Relaxed structures: Cu2ZnSnSe4

In Cu2ZnSnSe4, one Sn atom in 4 was replaced by Pd or W. All runs used one cell of 32 atoms, in which the atoms and the lattice relaxed.

Pd substituting for Sn in Cu2ZnSnSe4 (I-42m), 1 in 4, relaxed in r2SCAN:
{"group": "I-4m2", "cell": {"a": 8.054, "c": 22.37}, "sites": [["Cu", "16j", 0.241, 0.2509, 0.1221], ["Pd", "2a", 0, 0, 0], ["Se", "8i", 0, 0.2397, 0.8181], ["Se", "8i", 0, 0.2425, 0.3188], ["Se", "8i", 0, 0.2515, 0.0623], ["Se", "8i", 0, 0.2594, 0.5675], ["Sn", "2b", 0, 0, 0.5], ["Sn", "2c", 0, 0.5, 0.25], ["Sn", "2d", 0, 0.5, 0.75], ["Zn", "4e", 0, 0, 0.2507], ["Zn", "4f", 0, 0.5, 0.0025]]}

Pd substituting for Sn in Cu2ZnSnSe4 (I-42m), 1 in 4, relaxed in PBEsol:
{"group": "I-4m2", "cell": {"a": 8.011, "c": 22.137}, "sites": [["Cu", "16j", 0.2421, 0.2501, 0.1223], ["Pd", "2a", 0, 0, 0], ["Se", "8i", 0, 0.2373, 0.8189], ["Se", "8i", 0, 0.2413, 0.3202], ["Se", "8i", 0, 0.2497, 0.0627], ["Se", "8i", 0, 0.2621, 0.5682], ["Sn", "2b", 0, 0, 0.5], ["Sn", "2c", 0, 0.5, 0.25], ["Sn", "2d", 0, 0.5, 0.75], ["Zn", "4e", 0, 0, 0.2513], ["Zn", "4f", 0, 0.5, 0.003]]}

W substituting for Sn in Cu2ZnSnSe4 (I-42m), 1 in 4, spin-polarized, relaxed in r2SCAN:
{"group": "I-4m2", "cell": {"a": 8.032, "c": 22.652}, "sites": [["Cu", "16j", 0.2472, 0.2479, 0.1239], ["Se", "8i", 0, 0.2387, 0.8164], ["Se", "8i", 0, 0.2438, 0.319], ["Se", "8i", 0, 0.2465, 0.063], ["Se", "8i", 0, 0.2597, 0.5672], ["Sn", "2b", 0, 0, 0.5], ["Sn", "2c", 0, 0.5, 0.25], ["Sn", "2d", 0, 0.5, 0.75], ["W", "2a", 0, 0, 0], ["Zn", "4e", 0, 0, 0.2524], ["Zn", "4f", 0, 0.5, 0.0006]]}

W substituting for Sn in Cu2ZnSnSe4 (I-42m), 1 in 4, spin-polarized, relaxed in PBEsol (doubtful):
{"group": "I-4m2", "cell": {"a": 7.993, "c": 22.434}, "sites": [["Cu", "16j", 0.2462, 0.2476, 0.876], ["Se", "8i", 0, 0.2338, 0.8166], ["Se", "8i", 0, 0.2432, 0.3213], ["Se", "8i", 0, 0.2437, 0.0629], ["Se", "8i", 0, 0.2628, 0.568], ["Sn", "2b", 0, 0, 0.5], ["Sn", "2c", 0, 0.5, 0.25], ["Sn", "2d", 0, 0.5, 0.75], ["W", "2a", 0, 0, 0], ["Zn", "4e", 0, 0, 0.2541], ["Zn", "4f", 0, 0.5, 0.0009]]}
